Computed properties of AuAg4Al (Cmmm)

The starting structure is a calculated one from the Alexandria database (agm003739269).

How was it computed?
r2SCAN: meta-GGA DFT (our DFT code), gave the structure
PBEsol: plane-wave DFT (our DFT code), relaxed for itself
PET-OMat-S: machine-learned potential, relaxed for itself

Computing times, on virtual CPUs of a shared Intel Xeon server
Method | k-points | One run
r2SCAN (our DFT code) | 10×10×9 | 2.8 min on 1 CPU
r2SCAN (VASP) | 10×10×9 | not given
PBEsol (our DFT code) | 10×10×9 | 98 s on 1 CPU
mBEEF (VASP) | 10×10×9 | not given
r2SCAN+SOC (our DFT code) | 10×10×9 | 94 s on 4 CPUs
HSE06 (our DFT code) | 10×10×9 | 93 s on 12 CPUs
HSE03 (our DFT code) | 10×10×9 | 90 s on 12 CPUs
PET-OMat-S | n/a | under 1 s on 1 CPU
One run is the wall time to compute the 6-atom cell from scratch, at fixed geometry with those k-points, plus any analysis of its bands, orbitals and charges, which differs between methods.

The density of states is a broadened average over interpolated bands, and can be 20% or more from the value at the Fermi level itself.

Where are the atoms?
Orthorhombic, Cmmm (No. 65), with a = 3.921 Å, b = 12.756 Å, c = 4.048 Å
Al 2c (0, 1/2, 1/2)
Ag 4i (0, 0.3329, 0), 4j (0, 0.1633, 1/2)
Au 2a (0, 0, 0)

What is known of its stability?
At 0 K, PBEsol finds no imaginary vibration at the zone centre.

What does the calculation predict?
Property | Method and value
Formation energy (eV/atom) | r2SCAN gives −0.087, PBEsol gives −0.125, PET-OMat-S gives −0.117
Volume per atom (Å³) | r2SCAN gives 16.87, PBEsol gives 16.39, PET-OMat-S gives 17.32
Bulk modulus (GPa) | PBEsol gives 128, PET-OMat-S gives 100
Density of states at E_F (states/eV per atom) | r2SCAN gives 0.26, PBEsol gives 0.28
Highest phonon at Γ (cm⁻¹) | PBEsol gives 202, PET-OMat-S gives 182

It has no band gap in r2SCAN. It has none in HSE06 or HSE03 either.